Relaxed structures from a DFT study of interstitial Cl in ZrO2 (Pca21)

They can include metastable forms and reference structures, such as a clean host or a free molecule. Learned potentials proposed many of the starting structures, and made any amorphous part.

A periodic cell (ClO64Zr32, charge +1), relaxed in HSE06:
97
Lattice="10.5722 0 0 5.2861 -10.1442 0 5.2861 0 -10.1948" pbc="T T T"
O 9.864 -7.307 -10.167
Zr 13.299 -1.267 -10.164
Zr 10.585 -9.264 -10.099
Zr 18.578 -6.224 -10.116
Zr 13.556 -5.925 -10.119
O 14.626 -9.946 -8.967
O 19.822 -10.036 -8.855
O 12.014 -5.24 -8.918
O 17.286 -5.229 -8.901
O 9.349 -4.874 -8.912
O 14.696 -4.797 -8.894
O 6.663 -0.278 -8.948
O 11.957 -0.182 -8.94
O 16.573 -7.951 -8.403
O 11.294 -2.865 -8.427
O 8.651 -2.184 -8.401
O 13.932 -7.176 -8.29
O 6.028 -2.895 -8.339
O 13.911 -2.215 -8.324
O 11.227 -8.108 -8.162
O 8.549 -7.19 -8.162
Zr 13.051 -8.937 -7.661
Zr 10.399 -1.19 -7.675
Zr 18.315 -8.977 -7.617
Zr 10.398 -6.319 -7.635
Zr 15.719 -6.273 -7.621
Zr 7.811 -3.881 -7.625
Zr 13.022 -3.874 -7.596
Zr 5.132 -1.237 -7.608
O 9.167 -9.983 -6.364
O 14.442 -9.969 -6.386
O 6.537 -5.266 -6.374
O 11.773 -5.271 -6.373
O 9.168 -4.91 -6.354
O 14.448 -4.89 -6.38
O 6.542 -0.223 -6.374
O 11.79 -0.199 -6.408
O 9.875 -2.222 -5.852
O 7.248 -8.011 -5.803
O 12.559 -7.987 -5.809
O 9.914 -7.268 -5.763
O 15.206 -7.255 -5.827
O 7.244 -2.882 -5.823
O 12.495 -2.906 -5.815
O 4.593 -2.221 -5.826
Zr 10.804 -8.979 -5.125
Zr 16.025 -8.981 -5.122
Zr 8.139 -6.314 -5.119
Zr 13.393 -6.27 -5.135
Zr 5.49 -3.899 -5.139
Zr 10.727 -3.919 -5.084
Zr 8.124 -1.183 -5.111
Zr 13.405 -1.232 -5.139
O 9.397 -10.009 -3.874
O 6.75 -5.265 -3.867
O 14.666 -4.865 -3.863
O 12.007 -0.259 -3.901
O 14.689 -9.986 -3.8
O 12.038 -5.273 -3.825
O 9.374 -4.947 -3.817
O 6.766 -0.188 -3.82
O 6.112 -7.958 -3.385
O 13.978 -7.282 -3.392
O 11.333 -7.976 -3.256
O 8.693 -7.325 -3.265
O 6.033 -2.91 -3.292
O 3.373 -2.214 -3.292
O 8.679 -2.239 -3.3
O 11.306 -2.93 -3.244
Zr 7.838 -9.098 -2.765
Zr 5.206 -6.227 -2.732
Zr 10.457 -6.289 -2.552
Zr 7.79 -3.902 -2.599
Zr 13.101 -3.928 -2.562
Zr 5.167 -1.214 -2.565
Zr 10.419 -1.243 -2.55
Zr 13.12 -8.942 -2.549
O 9.176 -10.005 -1.348
O 4.797 -7.725 -1.31
O 6.57 -5.327 -1.301
O 11.84 -5.258 -1.271
O 3.918 -5.065 -1.294
O 9.255 -4.771 -1.294
O 1.241 -0.224 -1.345
O 6.493 -0.195 -1.274
O 14.361 -10.103 -1.242
O 4.596 -2.257 -0.766
O 12.581 -7.955 -0.724
O 9.934 -7.174 -0.682
O 7.24 -2.955 -0.746
O 1.998 -2.908 -0.728
O 9.907 -2.16 -0.653
Cl 7.412 -8.1 -0.455
Zr 10.763 -8.954 -0.023
Zr 5.444 -3.952 -0.02
Zr 10.823 -3.827 -0.011
Zr 2.851 -1.198 -0.036

A periodic cell (ClO64Zr32, net moment 1 μB), relaxed in HSE06:
97
Lattice="10.5722 0 0 5.2861 -10.1442 0 5.2861 0 -10.1948" pbc="T T T"
Zr 13.293 -1.282 -10.156
Zr 10.498 -9.093 -10.109
Zr 18.66 -6.244 -10.093
Zr 13.547 -5.927 -10.133
O 9.985 -7.109 -9.882
O 14.609 -9.937 -8.973
O 6.633 -0.241 -8.971
O 19.796 -9.985 -8.867
O 12.02 -5.216 -8.937
O 17.296 -5.238 -8.92
O 9.321 -4.793 -8.897
O 14.696 -4.795 -8.91
O 11.937 -0.195 -8.938
O 16.542 -7.98 -8.376
O 6.033 -2.888 -8.352
O 11.3 -2.854 -8.434
O 8.627 -2.153 -8.39
O 13.914 -7.166 -8.299
O 13.917 -2.195 -8.318
O 11.217 -8.151 -8.076
O 8.457 -7.144 -8.031
Zr 13.048 -8.948 -7.661
Zr 10.366 -6.34 -7.687
Zr 10.386 -1.192 -7.684
Zr 18.294 -8.989 -7.603
Zr 15.724 -6.276 -7.635
Zr 7.803 -3.876 -7.625
Zr 13.021 -3.869 -7.605
Zr 5.143 -1.204 -7.64
O 9.179 -9.99 -6.371
O 14.445 -9.974 -6.38
O 6.532 -5.266 -6.384
O 11.77 -5.277 -6.412
O 9.168 -4.915 -6.358
O 14.455 -4.885 -6.397
O 6.552 -0.241 -6.367
O 11.79 -0.212 -6.411
O 15.215 -7.262 -5.854
O 9.882 -2.229 -5.861
O 7.259 -8.05 -5.772
O 12.578 -8.004 -5.797
O 7.256 -2.894 -5.802
O 12.504 -2.919 -5.816
O 4.611 -2.226 -5.843
O 9.935 -7.265 -5.733
Zr 13.394 -6.265 -5.172
Zr 10.829 -8.974 -5.116
Zr 16.029 -8.989 -5.123
Zr 8.145 -6.331 -5.132
Zr 5.492 -3.909 -5.133
Zr 10.724 -3.934 -5.105
Zr 8.129 -1.189 -5.093
Zr 13.428 -1.244 -5.147
O 9.414 -10.018 -3.875
O 6.752 -5.279 -3.872
O 12.035 -5.275 -3.856
O 14.676 -4.886 -3.861
O 12.026 -0.275 -3.91
O 14.716 -9.988 -3.782
O 9.374 -4.954 -3.827
O 6.796 -0.181 -3.807
O 13.957 -7.266 -3.458
O 6.149 -7.952 -3.42
O 8.71 -7.334 -3.259
O 6.037 -2.907 -3.291
O 8.687 -2.252 -3.303
O 3.387 -2.223 -3.305
O 11.36 -7.983 -3.209
O 11.306 -2.941 -3.25
Zr 7.835 -9.108 -2.778
Zr 5.183 -6.277 -2.697
Zr 10.464 -6.295 -2.56
Zr 7.787 -3.919 -2.614
Zr 13.099 -3.934 -2.582
Zr 5.179 -1.208 -2.555
Zr 13.189 -8.905 -2.497
Zr 10.429 -1.251 -2.522
O 15.193 -7.901 -1.515
O 9.164 -10.003 -1.35
O 1.22 -0.187 -1.352
O 6.575 -5.332 -1.315
O 11.863 -5.268 -1.293
O 3.927 -5.043 -1.299
O 9.261 -4.786 -1.307
O 6.485 -0.188 -1.266
O 9.055 -0.027 -1.233
O 7.239 -2.965 -0.753
O 1.996 -2.892 -0.753
O 4.595 -2.244 -0.756
O 9.938 -7.175 -0.675
O 12.608 -7.979 -0.642
O 9.905 -2.201 -0.648
Cl 7.387 -8.071 -0.493
Zr 10.757 -8.957 -0.021
Zr 5.44 -3.95 -0.036
Zr 10.847 -3.851 -0.026
Zr 2.811 -1.169 -0.036

A periodic cell (ClO64Zr32, charge -1), relaxed in HSE06:
97
Lattice="10.5722 0 0 5.2861 -10.1442 0 5.2861 0 -10.1948" pbc="T T T"
Zr 13.301 -1.282 -10.169
Zr 10.441 -8.924 -10.118
Zr 18.797 -6.298 -10.096
Zr 13.546 -5.914 -10.137
O 10.181 -6.88 -9.702
O 14.598 -9.936 -8.969
O 17.334 -5.267 -8.956
O 6.628 -0.235 -8.982
O 19.8 -9.945 -8.895
O 12.074 -5.15 -8.933
O 14.726 -4.796 -8.922
O 9.312 -4.725 -8.874
O 11.937 -0.205 -8.939
O 6.043 -2.892 -8.37
O 11.31 -2.833 -8.422
O 8.613 -2.136 -8.38
O 16.509 -8.017 -8.334
O 13.895 -7.16 -8.302
O 13.933 -2.171 -8.33
O 8.442 -7.184 -8.057
O 11.196 -8.206 -8.029
Zr 13.04 -8.961 -7.666
Zr 10.37 -6.345 -7.688
Zr 15.737 -6.28 -7.661
Zr 5.159 -1.181 -7.675
Zr 10.379 -1.192 -7.686
Zr 18.28 -9.004 -7.602
Zr 7.797 -3.887 -7.637
Zr 13.047 -3.843 -7.608
O 9.186 -10.001 -6.384
O 14.441 -9.978 -6.369
O 6.531 -5.274 -6.401
O 11.781 -5.266 -6.427
O 9.163 -4.94 -6.36
O 14.471 -4.88 -6.412
O 6.559 -0.261 -6.37
O 11.785 -0.222 -6.404
O 15.224 -7.266 -5.876
O 4.618 -2.238 -5.865
O 9.882 -2.242 -5.866
O 7.259 -8.063 -5.751
O 12.571 -8.007 -5.811
O 7.261 -2.912 -5.79
O 12.511 -2.921 -5.81
O 9.924 -7.286 -5.715
Zr 13.396 -6.26 -5.214
Zr 13.445 -1.249 -5.152
Zr 10.844 -8.989 -5.115
Zr 16.015 -8.991 -5.119
Zr 8.142 -6.336 -5.118
Zr 5.495 -3.92 -5.133
Zr 10.723 -3.942 -5.111
Zr 8.127 -1.2 -5.078
O 9.417 -10.021 -3.878
O 6.741 -5.296 -3.876
O 12.033 -5.282 -3.881
O 14.668 -4.908 -3.864
O 12.035 -0.289 -3.913
O 14.725 -10.006 -3.778
O 9.373 -4.962 -3.832
O 6.789 -0.197 -3.813
O 13.953 -7.288 -3.551
O 6.13 -7.979 -3.382
O 6.032 -2.916 -3.293
O 11.306 -2.947 -3.26
O 8.686 -2.266 -3.299
O 3.399 -2.23 -3.314
O 11.37 -7.984 -3.189
O 8.702 -7.339 -3.247
Zr 7.824 -9.119 -2.773
Zr 5.113 -6.344 -2.669
Zr 10.467 -6.297 -2.559
Zr 7.774 -3.939 -2.62
Zr 13.094 -3.942 -2.601
Zr 13.223 -8.871 -2.455
Zr 10.431 -1.254 -2.503
Zr 5.188 -1.21 -2.55
O 14.899 -7.846 -1.485
O 9.155 -10.01 -1.351
O 1.198 -0.15 -1.359
O 6.588 -5.341 -1.317
O 11.881 -5.273 -1.327
O 3.945 -5.012 -1.306
O 9.269 -4.788 -1.316
O 6.485 -0.181 -1.267
O 9.056 -0.045 -1.234
O 7.238 -2.96 -0.766
O 1.994 -2.874 -0.783
O 9.926 -7.176 -0.671
O 4.605 -2.241 -0.742
O 12.553 -7.989 -0.563
O 9.909 -2.223 -0.65
Cl 7.376 -8.067 -0.5
Zr 10.747 -8.958 -0.014
Zr 5.451 -3.965 -0.029
Zr 10.875 -3.881 -0.043
Zr 2.796 -1.162 -0.029

A periodic cell (ClO64Zr32, charge -2, net moment 1 μB), relaxed in HSE06:
97
Lattice="10.5722 0 0 5.2861 -10.1442 0 5.2861 0 -10.1948" pbc="T T T"
Zr 13.316 -1.282 -10.181
Zr 18.869 -6.413 -10.072
Zr 13.535 -5.943 -10.143
Zr 10.337 -8.809 -10.027
O 10.282 -6.741 -9.671
O 14.592 -9.939 -8.969
O 17.326 -5.289 -8.961
O 6.634 -0.236 -8.967
O 11.938 -0.198 -8.967
O 12.105 -5.119 -8.924
O 14.734 -4.821 -8.931
O 9.31 -4.693 -8.855
O 19.8 -10.022 -8.845
O 16.547 -8.001 -8.378
O 6.042 -2.904 -8.377
O 11.309 -2.826 -8.412
O 8.605 -2.13 -8.359
O 13.897 -7.178 -8.312
O 13.943 -2.2 -8.344
O 11.159 -8.198 -7.997
O 8.472 -7.137 -7.962
Zr 13.028 -8.975 -7.677
Zr 10.375 -6.298 -7.652
Zr 15.755 -6.281 -7.684
Zr 7.79 -3.901 -7.657
Zr 5.173 -1.193 -7.677
Zr 10.378 -1.191 -7.694
Zr 18.303 -9.003 -7.624
Zr 13.062 -3.838 -7.605
O 9.197 -9.993 -6.37
O 14.443 -9.967 -6.373
O 6.538 -5.277 -6.405
O 11.793 -5.257 -6.413
O 14.481 -4.883 -6.417
O 6.569 -0.266 -6.372
O 11.795 -0.209 -6.431
O 9.177 -4.904 -6.338
O 15.238 -7.266 -5.893
O 4.619 -2.244 -5.864
O 12.575 -8.006 -5.827
O 7.261 -2.912 -5.791
O 12.515 -2.913 -5.806
O 9.898 -2.221 -5.849
O 7.258 -8.064 -5.741
O 9.941 -7.261 -5.679
Zr 13.405 -6.265 -5.221
Zr 13.451 -1.243 -5.154
Zr 10.842 -8.988 -5.127
Zr 16.014 -8.99 -5.121
Zr 8.15 -6.339 -5.127
Zr 5.505 -3.926 -5.138
Zr 10.732 -3.927 -5.093
Zr 8.134 -1.201 -5.08
O 9.418 -10.029 -3.873
O 6.747 -5.301 -3.879
O 12.048 -5.281 -3.883
O 14.671 -4.917 -3.872
O 12.037 -0.276 -3.944
O 14.729 -10.018 -3.782
O 9.383 -4.966 -3.819
O 6.786 -0.199 -3.822
O 13.967 -7.315 -3.577
O 6.096 -8.003 -3.342
O 11.351 -7.986 -3.251
O 6.027 -2.928 -3.296
O 11.306 -2.939 -3.253
O 8.678 -2.272 -3.299
O 3.393 -2.236 -3.312
O 8.679 -7.343 -3.245
Zr 7.821 -9.133 -2.769
Zr 5.099 -6.331 -2.661
Zr 10.462 -6.312 -2.556
Zr 13.095 -3.953 -2.581
Zr 7.777 -3.944 -2.614
Zr 13.189 -8.86 -2.461
Zr 5.185 -1.227 -2.55
Zr 10.436 -1.245 -2.492
O 14.801 -7.734 -1.417
O 11.844 -5.261 -1.353
O 1.289 -0.254 -1.401
O 9.181 -9.997 -1.348
O 6.594 -5.349 -1.32
O 3.956 -4.997 -1.313
O 9.254 -4.797 -1.31
O 6.492 -0.217 -1.282
O 9.064 0 -1.222
O 7.231 -2.962 -0.768
O 2.005 -2.902 -0.757
O 12.415 -7.965 -0.715
O 9.868 -7.193 -0.689
O 4.602 -2.246 -0.739
O 9.905 -2.229 -0.666
Cl 7.311 -8.09 -0.504
Zr 10.741 -8.975 -0.044
Zr 5.444 -3.988 -0.023
Zr 10.88 -3.907 -0.049
Zr 2.788 -1.16 -0.035

A periodic cell (ClO64Zr32, charge -3, net moment 2 μB), relaxed in HSE06:
97
Lattice="10.5722 0 0 5.2861 -10.1442 0 5.2861 0 -10.1948" pbc="T T T"
Zr 8.11 -1.166 -10.144
Cl 13.77 -8.268 -9.349
O 9.749 -0.309 -9.184
O 19.989 -9.954 -8.953
O 11.979 -5.258 -9.022
O 17.276 -5.246 -8.963
O 9.337 -4.866 -8.961
O 14.615 -5.028 -8.94
O 12.164 -0.104 -8.943
O 6.702 -0.235 -8.836
O 11.193 -7.899 -8.443
O 8.581 -7.213 -8.369
O 11.312 -2.9 -8.433
O 13.945 -2.244 -8.404
O 16.446 -7.959 -8.329
O 5.972 -2.915 -8.346
O 8.612 -2.26 -8.347
Zr 18.375 -8.935 -7.669
Zr 10.403 -6.199 -7.715
Zr 13.065 -3.979 -7.701
Zr 7.741 -3.919 -7.667
Zr 5.126 -1.19 -7.661
Zr 10.474 -1.266 -7.624
Zr 15.605 -6.283 -7.533
Zr 12.748 -8.822 -7.232
O 13.587 -6.894 -7.159
O 14.424 -9.974 -6.451
O 9.128 -9.981 -6.425
O 6.484 -5.28 -6.409
O 11.749 -5.197 -6.419
O 9.134 -4.888 -6.412
O 11.81 -0.206 -6.41
O 14.496 -4.724 -6.328
O 6.467 -0.289 -6.244
O 7.258 -7.992 -5.87
O 9.923 -7.227 -5.899
O 12.469 -2.856 -5.909
O 7.238 -2.928 -5.8
O 4.59 -2.183 -5.827
O 9.845 -2.211 -5.801
O 15.352 -7.18 -5.578
Zr 16.026 -9.016 -5.155
O 12.602 -8.164 -5.223
Zr 8.106 -6.282 -5.167
Zr 13.401 -1.227 -5.156
Zr 13.477 -6.287 -5.118
Zr 5.457 -3.895 -5.09
Zr 10.753 -3.892 -5.106
Zr 8.084 -1.191 -5.105
Zr 10.676 -8.92 -5.01
O 9.325 -10.049 -3.865
O 14.634 -9.983 -3.869
O 6.752 -5.308 -3.861
O 12.041 -5.248 -3.882
O 9.341 -4.892 -3.877
O 11.988 -0.243 -3.855
O 14.703 -4.951 -3.809
O 6.688 -0.246 -3.768
O 8.706 -7.391 -3.503
O 5.973 -8.051 -3.404
O 3.363 -2.266 -3.365
O 6.015 -2.885 -3.306
O 11.293 -2.892 -3.276
O 8.673 -2.182 -3.272
O 11.216 -7.996 -3.117
O 13.959 -7.241 -3.132
Zr 7.742 -8.974 -2.645
Zr 13.018 -8.949 -2.609
Zr 10.376 -6.226 -2.582
Zr 7.763 -3.893 -2.616
Zr 13.098 -3.928 -2.564
Zr 5.112 -1.194 -2.571
Zr 10.413 -1.19 -2.552
Zr 5.208 -6.397 -2.511
O 9.127 -9.95 -1.353
O 6.449 -5.09 -1.353
O 14.436 -9.926 -1.321
O 11.82 -5.242 -1.315
O 3.859 -4.921 -1.287
O 9.269 -4.606 -1.278
O 6.494 -0.198 -1.274
O 1.251 -0.122 -1.261
O 6.968 -7.66 -1.2
O 9.892 -7.141 -0.868
O 4.513 -2.264 -0.865
O 7.224 -2.825 -0.754
O 12.506 -7.966 -0.687
O 4.549 -7.266 -0.661
O 1.95 -2.869 -0.726
O 9.938 -2.097 -0.692
Zr 8.079 -6.102 -0.318
Zr 10.764 -8.961 -0.036
Zr 5.478 -8.95 -0.003
Zr 13.356 -6.243 -0.041
Zr 10.776 -3.88 -0.001
Zr 5.423 -3.848 -0.045
Zr 8.124 -1.167 -0.029

A periodic cell (ClO64Zr32, charge -3), relaxed in HSE06:
97
Lattice="10.5722 0 0 5.2861 -10.1442 0 5.2861 0 -10.1948" pbc="T T T"
O 19.939 -9.966 -8.99
O 14.633 -9.934 -8.96
O 17.239 -5.259 -8.978
O 12.065 -5.127 -9.026
O 14.639 -4.945 -8.971
O 9.18 -4.538 -8.891
O 12.001 -0.236 -8.925
O 6.678 -0.145 -8.912
O 11.505 -7.739 -8.811
O 8.606 -7.177 -8.504
O 13.99 -2.282 -8.519
O 5.975 -2.875 -8.398
O 11.281 -2.854 -8.399
O 16.553 -7.999 -8.335
O 13.94 -7.285 -8.343
O 8.554 -2.081 -8.343
Zr 10.389 -6.126 -8.033
Zr 13.029 -8.976 -7.663
Zr 18.299 -8.995 -7.687
Zr 15.722 -6.255 -7.716
Zr 7.703 -3.881 -7.651
Zr 13.071 -3.872 -7.721
Zr 10.376 -1.204 -7.677
Zr 5.105 -1.177 -7.608
Cl 9.98 -8.271 -6.787
O 14.035 -0.324 -6.628
O 11.824 -5.285 -6.505
O 14.465 -4.869 -6.453
O 14.36 -9.966 -6.389
O 6.509 -5.254 -6.429
O 9.175 -5.047 -6.4
O 11.618 -0.125 -6.396
O 6.487 -0.238 -6.284
O 15.196 -7.228 -5.875
O 12.486 -2.922 -5.904
O 9.847 -2.262 -5.869
O 7.332 -7.965 -5.804
O 12.572 -7.947 -5.839
O 7.247 -2.9 -5.809
O 4.601 -2.272 -5.82
Zr 13.397 -6.194 -5.22
Zr 10.73 -4 -5.196
Zr 15.995 -8.937 -5.135
Zr 5.488 -3.914 -5.15
Zr 13.317 -1.304 -5.08
Zr 8.103 -1.185 -5.095
Zr 8.181 -6.295 -5.01
Zr 11.032 -8.827 -4.689
O 10.189 -6.907 -4.638
O 9.446 -9.958 -3.917
O 6.747 -5.262 -3.888
O 12.053 -5.207 -3.908
O 14.667 -4.898 -3.906
O 12.039 -0.195 -3.86
O 14.748 -9.996 -3.848
O 9.312 -4.729 -3.798
O 6.882 -0.124 -3.712
O 13.903 -7.266 -3.461
O 6.011 -7.96 -3.379
O 11.346 -2.85 -3.413
O 6.017 -2.876 -3.307
O 3.402 -2.208 -3.262
O 8.642 -2.187 -3.289
O 8.472 -7.189 -3.036
O 11.384 -8.055 -2.812
Zr 5.129 -6.283 -2.672
Zr 7.772 -9.005 -2.598
Zr 10.347 -6.27 -2.607
Zr 7.775 -3.898 -2.56
Zr 13.038 -3.898 -2.586
Zr 10.42 -1.251 -2.606
Zr 5.17 -1.204 -2.526
Zr 13.27 -8.807 -2.3
O 6.498 -5.36 -1.368
O 11.76 -5.223 -1.379
O 3.905 -4.887 -1.39
O 14.464 -10.127 -1.283
O 9.162 -9.983 -1.329
O 9.102 -4.965 -1.287
O 1.229 -0.239 -1.306
O 14.964 -7.573 -1.164
O 6.532 -0.218 -1.231
O 7.209 -8.039 -0.862
O 1.927 -2.891 -0.763
O 7.187 -2.917 -0.786
O 9.85 -2.31 -0.837
O 9.851 -7.278 -0.651
O 4.547 -2.198 -0.748
O 12.566 -8.003 -0.528
Zr 5.477 -8.992 -0.074
Zr 5.427 -4.004 -0.067
Zr 10.766 -8.966 -0.029
Zr 8.037 -6.383 -0.02
Zr 13.513 -6.196 0.001
Zr 10.708 -3.953 -0.037
Zr 8.086 -1.255 -0.024
Zr 2.825 -1.219 -0.011

A periodic cell (ClO64Zr32, charge +3), relaxed in DD-RSH-CAM:
97
Lattice="10.5722 0 0 5.2861 -10.1442 0 5.2861 0 -10.1948" pbc="T T T"
Zr 18.72 -6.227 -10.182
Zr 10.739 -3.859 -10.175
Zr 16.111 -3.821 -10.181
Zr 13.347 -1.214 -10.172
Zr 10.554 -9.012 -10.092
Zr 8.094 -1.249 -10.133
Cl 13.626 -8.51 -9.841
O 19.892 -10.017 -8.866
O 12.091 -5.179 -8.923
O 17.391 -5.216 -8.906
O 14.729 -4.953 -8.915
O 9.442 -4.944 -8.912
O 12.041 -0.106 -8.92
O 14.709 -10.007 -8.816
O 6.63 -0.321 -8.831
O 13.772 -7.449 -8.677
O 11.276 -8 -8.381
O 16.575 -7.873 -8.439
O 8.678 -7.336 -8.448
O 6.019 -2.921 -8.352
O 11.308 -2.825 -8.423
O 8.669 -2.251 -8.42
O 13.933 -2.261 -8.413
Zr 18.328 -8.955 -7.589
Zr 10.407 -6.306 -7.618
Zr 15.836 -6.204 -7.587
Zr 7.813 -3.881 -7.595
Zr 13.033 -3.861 -7.579
Zr 5.064 -1.272 -7.632
Zr 10.415 -1.222 -7.58
Zr 12.859 -9.17 -7.422
O 11.757 -5.256 -6.366
O 6.49 -5.23 -6.355
O 9.118 -4.961 -6.362
O 14.411 -4.946 -6.388
O 11.694 -0.132 -6.351
O 14.322 -10.053 -6.279
O 9.054 -10.022 -6.334
O 6.377 -0.202 -6.288
O 15.053 -7.353 -6.006
O 12.415 -7.94 -5.852
O 17.711 -7.899 -5.856
O 9.798 -7.335 -5.88
O 12.439 -2.853 -5.868
O 4.507 -2.271 -5.862
O 9.812 -2.274 -5.859
O 7.196 -2.873 -5.821
Zr 15.966 -8.944 -5.079
Zr 8.099 -6.281 -5.058
Zr 13.376 -6.269 -5.105
Zr 5.433 -3.878 -5.085
Zr 10.718 -3.904 -5.069
Zr 13.358 -1.234 -5.08
Zr 10.678 -8.936 -5.013
Zr 8.088 -1.253 -4.992
O 9.358 -9.996 -3.791
O 14.693 -9.985 -3.757
O 6.715 -5.234 -3.831
O 12.04 -5.236 -3.829
O 9.367 -4.925 -3.821
O 14.652 -4.92 -3.838
O 6.74 -0.155 -3.79
O 12.017 -0.19 -3.826
O 14.006 -7.321 -3.38
O 6.072 -7.914 -3.306
O 11.329 -7.916 -3.291
O 8.705 -7.326 -3.32
O 6.031 -2.82 -3.333
O 11.315 -2.849 -3.299
O 3.397 -2.228 -3.315
O 8.702 -2.201 -3.257
Zr 7.786 -9.021 -2.682
Zr 13.088 -8.969 -2.562
Zr 5.129 -6.259 -2.569
Zr 13.067 -3.893 -2.567
Zr 7.746 -3.844 -2.618
Zr 10.476 -6.235 -2.546
Zr 5.122 -1.202 -2.514
Zr 10.449 -1.183 -2.477
O 9.057 -9.974 -1.263
O 6.556 -5.225 -1.301
O 11.845 -5.193 -1.271
O 3.895 -4.899 -1.279
O 9.239 -4.661 -1.329
O 6.473 -0.152 -1.265
O 6.46 -10.115 -1.232
O 14.362 -9.984 -1.226
O 12.533 -7.902 -0.778
O 4.64 -7.307 -0.781
O 9.929 -7.071 -0.761
O 7.206 -2.869 -0.778
O 1.922 -2.797 -0.795
O 7.403 -7.745 -0.666
O 4.558 -2.202 -0.747
O 9.911 -2.124 -0.664
Zr 8.192 -5.804 -0.102
Zr 10.894 -8.892 -0.005

A periodic cell (ClO64Zr32, charge +2, net moment 1 μB), relaxed in DD-RSH-CAM:
97
Lattice="10.5722 0 0 5.2861 -10.1442 0 5.2861 0 -10.1948" pbc="T T T"
Zr 10.727 -8.929 -10.164
Zr 15.987 -3.874 -10.174
Zr 10.746 -3.845 -10.178
Zr 13.366 -1.176 -10.153
Zr 13.324 -6.256 -10.121
Zr 7.996 -1.239 -10.132
Zr 18.744 -6.049 -10.005
O 14.571 -10.032 -8.93
O 19.949 -9.96 -8.88
O 11.965 -5.211 -8.881
O 14.556 -4.763 -8.865
O 11.982 -0.164 -8.943
O 6.697 -0.144 -8.904
O 17.241 -5.213 -8.809
O 9.357 -4.856 -8.838
O 11.271 -7.92 -8.358
O 5.994 -2.843 -8.388
O 11.27 -2.832 -8.378
O 8.622 -7.259 -8.278
O 13.863 -7.182 -8.329
O 8.613 -2.207 -8.341
O 13.902 -2.142 -8.337
Cl 16.312 -8.097 -8.049
Zr 13.004 -8.924 -7.607
Zr 10.405 -6.261 -7.552
Zr 12.957 -3.809 -7.609
Zr 5.145 -1.213 -7.601
Zr 10.409 -1.174 -7.608
Zr 18.528 -9.055 -7.549
Zr 15.514 -5.903 -7.47
Zr 7.74 -3.839 -7.53
O 14.437 -9.951 -6.379
O 11.828 -0.192 -6.351
O 6.496 -0.145 -6.381
O 9.176 -10.011 -6.301
O 6.407 -5.157 -6.268
O 11.717 -5.216 -6.312
O 9.073 -4.921 -6.297
O 14.313 -4.813 -6.268
O 9.831 -2.232 -5.864
O 12.483 -7.947 -5.807
O 9.849 -7.3 -5.803
O 7.161 -2.833 -5.806
O 12.442 -2.848 -5.804
O 4.556 -2.206 -5.8
O 7.264 -7.977 -5.733
O 15.112 -7.173 -5.745
Zr 10.722 -8.968 -5.058
Zr 16.048 -8.899 -5.113
Zr 8.119 -1.211 -5.137
Zr 8.077 -6.274 -5.013
Zr 13.35 -6.295 -4.999
Zr 10.704 -3.887 -5.036
Zr 5.409 -3.833 -4.952
Zr 13.353 -1.217 -5.041
O 14.668 -10.009 -3.857
O 6.709 -0.248 -3.887
O 9.355 -9.993 -3.782
O 9.375 -4.923 -3.753
O 11.993 -0.167 -3.801
O 11.995 -5.258 -3.748
O 6.743 -5.229 -3.75
O 14.644 -4.935 -3.731
O 11.323 -7.963 -3.301
O 5.999 -7.928 -3.267
O 13.967 -7.354 -3.307
O 11.298 -2.86 -3.266
O 3.371 -2.261 -3.286
O 8.655 -2.224 -3.307
O 8.668 -7.294 -3.249
O 6.006 -2.881 -3.211
Zr 13.108 -9.112 -2.753
Zr 7.715 -8.951 -2.545
Zr 5.117 -6.273 -2.477
Zr 10.402 -6.289 -2.507
Zr 7.787 -3.888 -2.492
Zr 13.024 -3.913 -2.502
Zr 5.078 -1.227 -2.542
Zr 10.403 -1.204 -2.527
O 6.453 -0.063 -1.355
O 9.021 -10.049 -1.278
O 14.344 -9.951 -1.275
O 12.733 -7.589 -1.221
O 6.482 -5.222 -1.225
O 11.754 -5.236 -1.195
O 9.12 -4.958 -1.211
O 3.864 -4.833 -1.201
O 1.137 -0.154 -1.25
O 7.194 -7.926 -0.719
O 9.888 -7.382 -0.725
O 1.884 -2.881 -0.725
O 7.195 -2.828 -0.716
O 4.561 -2.155 -0.696
O 9.821 -2.215 -0.742
O 4.55 -7.226 -0.645
Zr 10.489 -9.189 -0.112
O 12.372 -7.935 -0.047
